Computed properties of MoW2NbC4 (Pmm2)

This crystal was derived from CrW2NbC4 (Pmm2; itself made from WC by substitution) by replacing Cr by Mo.

How was it computed?
We optimised the atoms and lattice with plane-wave PBEsol in Quantum ESPRESSO, keeping the symmetry. For comparison we relaxed it with the machine-learned potential MACE-MPA-0 and PBE (VASP).

Computing times, on virtual CPUs of a shared server
Method | k-points | One run
PBEsol (Quantum ESPRESSO) | 13×7×8 | 5.7 min on 8 CPUs
PBE (VASP) | 13×7×8 | not given
SCAN (VASP) | 13×7×8 | not given
MACE-MPA-0 | n/a | under 1 s on 1 CPU
One run is the wall time to compute the 8-atom cell from scratch, at fixed geometry with those k-points, plus any analysis of its bands, orbitals and charges, which differs between methods.

The density of states is a broadened average over interpolated bands, and can be 20% or more from the value at the Fermi level itself. The formation energy's elemental references include diamond-cubic C.

Where are the atoms?
data_MoW2NbC4
_symmetry_space_group_name_H-M 'Pmm2'
_symmetry_Int_Tables_number 25
_cell_length_a 2.919
_cell_length_b 5.67
_cell_length_c 5.082
_cell_angle_alpha 90
_cell_angle_beta 90
_cell_angle_gamma 90
loop_
_atom_site_label
_atom_site_fract_x
_atom_site_fract_y
_atom_site_fract_z
C1 0.5 0.252 0.1614
C2 0 0.2592 0.6721
Mo1 0.5 0.5 0.5026
Nb1 0.5 0 0.4993
W1 0 0 0.9996
W2 0 0.5 0.998

What does the calculation predict?
Method | Formation energy (eV/atom) | Volume per atom (Å³) | Bulk modulus (GPa) | Density of states at E_F (states/eV per atom)
PBEsol | −0.237 | 10.51 | n/a | 0.36
MACE-MPA-0 | −0.127 | 10.62 | 409 | n/a
PBE | −0.197 | 10.76 | n/a | 0.37

It has no band gap in PBEsol.

What is known of its stability?
At 0 K, MACE-MPA-0 finds no imaginary vibration in a supercell of 32 atoms.